Ga4BiSb3S8 (R-3m)

This crystal was modelled from GaBiTe2 (R-3m) by replacing Te by S, then replacing 75% of the Bi by Sb in an ordered pattern.

r2SCAN: meta-GGA DFT (VASP), gave the structure
PBEsol: plane-wave DFT (GPAW), relaxed for itself
PET-OMat-S: machine-learned potential, relaxed for itself

Computing times, on virtual CPUs of a shared Intel Xeon server
Method | k-points | One run
r2SCAN (VASP) | 4×4×4 | not given
r2SCAN (GPAW) | 4×4×4 | 9.3 min on 8 CPUs
PBEsol (GPAW) | 4×4×4 | 7.6 min on 2 CPUs
MS1 (VASP) | 4×4×4 | not given
PBE0 (VASP) | 2×2×2 | not given
HSE06 (VASP) | 2×2×2 | not given
PET-OMat-S | n/a | under 1 s on 1 CPU
One run is the wall time to compute the 16-atom cell from scratch, at fixed geometry with those k-points, plus any analysis of its bands, orbitals and charges, which differs between methods.

The formation energy's elemental references include the S8 molecule.

The crystal is trigonal (R-3m). Its primitive cell in POSCAR format:
Ga4BiSb3S8
1.0
0 4.6114 6.535
-3.9936 -2.3057 6.535
3.9936 -2.3057 6.535
Ga S Sb Bi
4 8 3 1
Direct
0 0 0.5
0 0.5 0
0.5 0 0
0.5 0.5 0.5
0.2487 0.2487 0.2569
0.2487 0.7569 0.7487
0.7569 0.2487 0.7487
0.7526 0.7526 0.2526
0.7513 0.2431 0.2513
0.7513 0.7513 0.7431
0.2474 0.2474 0.7474
0.2431 0.7513 0.2513
0 0 0
0 0.5 0.5
0.5 0 0.5
0.5 0.5 0

Ga has 6 S at 2.81 to 2.86 Å; Bi has 6 S at 2.84 Å; Sb has 6 S at 2.79 to 2.80 Å.

Property | r2SCAN | PBEsol | PET-OMat-S
Formation energy (eV/atom) | −0.242 | −0.313 | −0.256
Volume per atom (Å³) | 22.57 | 21.48 | 23.45
Bulk modulus (GPa) | n/a | n/a | 52

It has no band gap in r2SCAN.

At 0 K, PET-OMat-S finds it unstable, with imaginary vibration at the zone centre (down to 70i cm⁻¹).